Relaxed structures: KLaS2

In KLaS2, every K atom was replaced by Rb or Cs. Each began in the structure of KLaS2, and the atoms and the lattice relaxed within its symmetry.

RbLaS2 (R-3m), held on the lattice of KLaS2, relaxed in LDA (Quantum ESPRESSO):
{"group": "R-3m", "cell": {"a": 4.202, "c": 21.23}, "sites": [["La", "3a", 0, 0, 0], ["Rb", "3b", 0, 0, 0.5], ["S", "6c", 0, 0, 0.2644]]}
